Crystal record: Zr4N (Cmce)

The starting structure is a calculated one from the Alexandria database (agm005545056).

Our DFT code relaxed the cell in r2SCAN, with our DFT code's soft PAW datasets, plane waves to 500 eV, Gaussian smearing of 0.1 eV. That geometry also served for the hybrid HSE06 (our DFT code). A copy was also relaxed with PBEsol (our DFT code) and the machine-learned potential PET-OMat-S.

Computing times, on virtual CPUs of a shared AMD EPYC server
Method | k-points | One run
r2SCAN (our DFT code) | 6×6×7 | 52 s on 1 CPU
r2SCAN (VASP) | 6×6×7 | not given
PBEsol (our DFT code) | 6×6×7 | 41 s on 1 CPU
MS-B86bl (VASP) | 6×6×7 | not given
r2SCAN+rVV10 (our DFT code) | 6×6×7 | 52 s on 1 CPU
HSE06 (our DFT code) | 6×6×7 | 90 s on 8 CPUs
PET-OMat-S | n/a | under 1 s on 1 CPU
One run is the wall time to compute the 10-atom cell from scratch, at fixed geometry with those k-points, plus any analysis of its bands, orbitals and charges, which differs between methods.

HSE06 tends to make a metal's bands too wide and its moments too large, so a GGA is often nearer to measurement. The density of states is a broadened average over interpolated bands, and can be 20% or more from the value at the Fermi level itself.

The crystal is orthorhombic (Cmce). Its primitive cell in extended XYZ format, in Å:
10
Lattice="3.2331 -5.7444 0 3.2331 5.7444 0 0 0 5.2568" pbc="T T T"
N 0 0 0
N 3.233 0 2.628
Zr 1.617 0.834 1.314
Zr 4.85 -0.834 3.943
Zr 1.617 -0.834 3.943
Zr 4.85 0.834 1.314
Zr 3.233 -3.831 4.046
Zr 3.233 3.831 1.211
Zr 3.233 -1.914 1.417
Zr 3.233 1.914 3.839

At 0 K, PBEsol finds no imaginary vibration at the zone centre.

Property | r2SCAN | HSE06 | PBEsol | PET-OMat-S
Formation energy (eV/atom) | −0.842 | n/a | −0.820 | −0.777
Volume per atom (Å³) | 19.53 | n/a | 18.79 | 19.46
Bulk modulus (GPa) | n/a | n/a | 119 | 113
Density of states at E_F (states/eV per atom) | 0.65 | 0.39 | 0.78 | n/a
Shear modulus (GPa) | n/a | n/a | 60 | 45
Debye temperature from elasticity (K) | n/a | n/a | 373 | 327
Highest phonon at Γ (cm⁻¹) | n/a | n/a | 547 | 522

It has no band gap in r2SCAN, and the states at the Fermi level are mainly Zr d. It has none in HSE06 either.